Crystal record: Sn2Ge5Te7 (R-3m)

The starting structure is that of GeTe (Fm-3m), with 2/7 of the Ge replaced by Sn in one ordered arrangement.

r2SCAN: meta-GGA DFT (VASP), gave the structure
HSE06: hybrid DFT (VASP), at the r2SCAN geometry
PBEsol: plane-wave DFT (VASP), relaxed for itself

Computing times, on virtual CPUs of a shared Intel Xeon server
Method | k-points | One run
r2SCAN (VASP) | 7×7×7 | 7.3 min on 16 CPUs
PBEsol (VASP) | 7×7×7 | 3.9 min on 16 CPUs
HSE06 (VASP) | 4×4×4 | 94 min on 16 CPUs
One run is the wall time to compute the 14-atom cell from scratch, at fixed geometry with those k-points, plus any analysis of its bands, orbitals and charges, which differs between methods.

A machine-learned potential finds that this structure, once disturbed, distorts and gains at least 15 meV per atom. Spin-orbit coupling is left out of the properties listed below, though the crystal holds Te.

{"space_group": "R-3m (No. 166, hexagonal axes)", "abc_angstrom": [4.297, 4.297, 73.958], "angles": [90, 90, 120], "sites": [["Ge", "6c", 0, 0, 0.0687], ["Ge", "3b", 0, 0, 0.5], ["Ge", "6c", 0, 0, 0.3562], ["Sn", "6c", 0, 0, 0.2156], ["Te", "6c", 0, 0, 0.4249], ["Te", "6c", 0, 0, 0.1439], ["Te", "6c", 0, 0, 0.2875], ["Te", "3a", 0, 0, 0]]}

Sn has 6 Te at 3.15 Å; Ge has 6 Te at 3.00 to 3.01 Å.

Method | Band gap (eV) | Formation energy (eV/atom) | Volume per atom (Å³)
r2SCAN | 0.04 | −0.068 | 28.16
HSE06 | 0.33 | n/a | n/a
PBEsol | 0.05 | −0.140 | 27.20

The r2SCAN gap is so narrow that the bands may be crossed or inverted.

At 0 K, the machine-learned potential PET-OMAD-S finds it unstable, with imaginary vibration at the zone centre (down to 52i cm⁻¹).